Relaxed structures: CuRh2S4

In CuRh2S4, one Cu atom in 4 was replaced by Ga, Ag or Sb. All runs used one cell of 28 atoms, in which the atoms and the lattice relaxed.

Ga substituting for Cu in CuRh2S4 (I41/amd), 1 in 4, relaxed in PBEsol (VASP):
{"group": "P-4m2", "cell": {"a": 6.908, "c": 9.782}, "sites": [["Cu", "1c", 0.5, 0.5, 0.5], ["Cu", "2g", 0, 0.5, 0.251], ["Ga", "1a", 0, 0, 0], ["Rh", "4j", 0, 0.2497, 0.6217], ["Rh", "4k", 0.2543, 0.5, 0.8746], ["S", "4j", 0, 0.2317, 0.385], ["S", "4j", 0, 0.2741, 0.8617], ["S", "4k", 0.2317, 0.5, 0.6338], ["S", "4k", 0.2703, 0.5, 0.1153]]}

Ag substituting for Cu in CuRh2S4 (I41/amd), 1 in 4, relaxed in PBEsol (VASP):
{"group": "P-4m2", "cell": {"a": 6.91, "c": 9.819}, "sites": [["Ag", "1a", 0, 0, 0], ["Cu", "1c", 0.5, 0.5, 0.5], ["Cu", "2g", 0, 0.5, 0.2487], ["Rh", "4j", 0, 0.2526, 0.6208], ["Rh", "4k", 0.2541, 0.5, 0.8717], ["S", "4j", 0, 0.2302, 0.3821], ["S", "4j", 0, 0.2809, 0.8559], ["S", "4k", 0.2337, 0.5, 0.632], ["S", "4k", 0.2655, 0.5, 0.1122]]}

Sb substituting for Cu in CuRh2S4 (I41/amd), 1 in 4, relaxed in PBEsol (VASP):
{"group": "P-4m2", "cell": {"a": 6.977, "c": 9.897}, "sites": [["Cu", "1c", 0.5, 0.5, 0.5], ["Cu", "2g", 0, 0.5, 0.25], ["Rh", "4j", 0, 0.2502, 0.6194], ["Rh", "4k", 0.2566, 0.5, 0.8731], ["S", "4j", 0, 0.2292, 0.3837], ["S", "4j", 0, 0.2929, 0.8483], ["S", "4k", 0.2321, 0.5, 0.6309], ["S", "4k", 0.2686, 0.5, 0.1135], ["Sb", "1a", 0, 0, 0]]}
